Relaxed structures: NaLiBa6N2

One point defect at a time was put into NaLiBa6N2: N vacancy; Ba interstitial. The perfect cell has 30 atoms. Its lattice was held, and the atoms relaxed.

A neutral N vacancy in NaLiBa6N2 (P-6m2), 30-atom cell, relaxed in PBEsol (VASP):
{"group": "R3", "cell": {"a": 14.3, "c": 20.531}, "sites": [["Ba", "9b", 0.0008, 0.1468, 0.167], ["Ba", "9b", 0.001, 0.8528, 0.001], ["Ba", "9b", 0.0011, 0.8439, 0.6589], ["Ba", "9b", 0.1473, 0.0011, 0.4989], ["Ba", "9b", 0.1476, 0.1468, 0.333], ["Ba", "9b", 0.1557, 0.0011, 0.8401], ["Li", "9b", 0, 0.6641, 0.1678], ["N", "3a", 0, 0, 0.0829], ["N", "3a", 0, 0, 0.25], ["N", "3a", 0, 0, 0.4167], ["N", "3a", 0, 0, 0.5864], ["N", "3a", 0, 0, 0.9132], ["Na", "9b", 0.0006, 0.3321, 0.6669]]}

A neutral Ba interstitial in NaLiBa6N2 (P-6m2), 30-atom cell, relaxed in PBEsol (VASP):
31
Lattice="8.2562 0 6.8437 -4.1281 7.15 6.8437 -4.1281 -7.15 6.8437" pbc="T T T"
Ba 2.162 3.198 6.719
Ba -2.516 3.483 6.694
Ba -1.827 -3.692 6.794
Na -0.185 -0.043 6.814
Ba 4.004 0.11 6.777
N -0.014 -4.902 8.447
N -4.297 2.524 8.444
N 3.947 2.192 8.468
Ba -1.837 -5.972 10.14
Ba 0.135 -2.876 10.132
Ba -2.397 1.564 10.059
Ba 3.835 4.321 10.147
Li -0.109 4.708 10.069
Ba 1.74 -6.034 10.186
Ba -4.169 -2.316 10.172
Ba 2.121 1.179 10.224
Ba 5.731 1.205 10.195
Ba -4.237 4.595 10.187
Li 4.035 -2.451 10.269
Ba -6.05 1.537 10.26
N -0.042 -5.017 11.879
N 3.904 2.309 11.892
N -4.201 2.53 11.883
Li -1.223 -0.683 12.311
Ba 1.635 -3.855 13.604
Ba -4.294 0.259 13.556
Ba 4.019 0.318 13.627
Ba -2.303 3.252 13.575
Ba 2.122 3.411 13.6
Na 0.384 -0.105 14.388
Na -0.076 0.017 20.405
